Relaxed structures: FeNi6In

The amount of Co in FeNi6In was varied, by putting it in place of one Ni atom (next to 4 In and 8 Ni) in cells of 32, 16 and 8 atoms. In each cell the atoms and the lattice relaxed.

Co substituting for Ni (next to 4 In and 8 Ni) in FeNi6In (P4/mmm), 4.17% Co, spin-polarized, relaxed in PBEsol (VASP):
{"group": "I4/mmm", "cell": {"a": 7.196, "c": 14.24}, "sites": [["Co", "2b", 0, 0, 0.5], ["Fe", "8f", 0.25, 0.25, 0.25], ["In", "8h", 0.2495, 0.2495, 0], ["Ni", "2a", 0, 0, 0], ["Ni", "4c", 0, 0.5, 0], ["Ni", "4d", 0, 0.5, 0.25], ["Ni", "4e", 0, 0, 0.2498], ["Ni", "16n", 0, 0.2497, 0.3659], ["Ni", "16n", 0, 0.2502, 0.1346]]}

Co substituting for Ni (next to 4 In and 8 Ni) in FeNi6In (P4/mmm), 8.33% Co, spin-polarized, relaxed in PBEsol (VASP):
{"group": "I4/mmm", "cell": {"a": 5.085, "c": 14.254}, "sites": [["Co", "2a", 0, 0, 0], ["Fe", "4d", 0, 0.5, 0.25], ["In", "4c", 0, 0.5, 0], ["Ni", "2b", 0, 0, 0.5], ["Ni", "4e", 0, 0, 0.2502], ["Ni", "16m", 0.2493, 0.2493, 0.1342]]}

Co substituting for Ni (next to 4 In and 8 Ni) in FeNi6In (P4/mmm), 16.7% Co, spin-polarized, relaxed in PBEsol (VASP):
8
Lattice="3.5886 0 0 0 3.5886 0 0 0 7.1587" pbc="T T T"
In 0 0 0
Co 1.794 1.794 0
Ni 1.794 0 1.917
Ni 0 1.794 1.917
Fe 0 0 3.579
Ni 1.794 1.794 3.579
Ni 1.794 0 5.241
Ni 0 1.794 5.241
